Monoclinic SnGe5S6 from first principles

This crystal was built from SnGe5Te6 (Pm; itself made from GeTe by substitution) by replacing Te by S.

Our DFT code relaxed the cell in PBEsol, with our DFT code's soft PAW datasets, plane waves to 420 eV, Gaussian smearing of 0.02 eV. That geometry also served for the hybrid HSE06@PBE (GPAW) and PBE (GPAW).

Computing times, on virtual CPUs of a shared Intel Xeon (Granite Rapids) server
Method | k-points | One run
PBEsol (our DFT code) | 7×3×5 | not given
PBE (GPAW) | 7×3×5 | 4.8 min on 2 CPUs
HSE06@PBE (GPAW) | 4×2×3 | 4 min on 2 CPUs
One run is the wall time to compute the 12-atom cell from scratch, at fixed geometry with those k-points, plus any analysis of its bands, orbitals and charges, which differs between methods.

The HSE06@PBE k-mesh misses a band edge, which was reached by a step of 0.45 eV along the PBEsol bands. The formation energy's elemental references include the S8 molecule.

The crystal is monoclinic (Pm). Its primitive cell in extended XYZ format, in Å:
12
Lattice="3.8824 0 0.0646 0 11.469 0 -0.2779 0 5.4617" pbc="T T T"
Ge -0.244 7.7 5.405
Ge -0.244 3.769 5.405
Ge 1.813 1.85 2.752
Ge -0.23 0 5.429
Ge 1.813 9.619 2.752
Sn 1.75 5.734 2.768
S 3.583 7.79 2.969
S 1.708 5.734 0.066
S 3.583 3.679 2.969
S 1.751 1.894 0.18
S 3.58 0 2.955
S 1.751 9.575 0.18

Sn has 6 S at 2.70 to 2.91 Å; Ge has 6 S at 2.50 to 2.98 Å.

Property | Method and value
Band gap (eV) | HSE06@PBE gives 0.49, PBE gives 0.15
Formation energy (eV/atom) | PBEsol gives −0.309
Volume per atom (Å³) | PBEsol gives 20.28

The machine-learned potential PET-MAD-S 1.6 has no result, as it relaxes the crystal to another structure.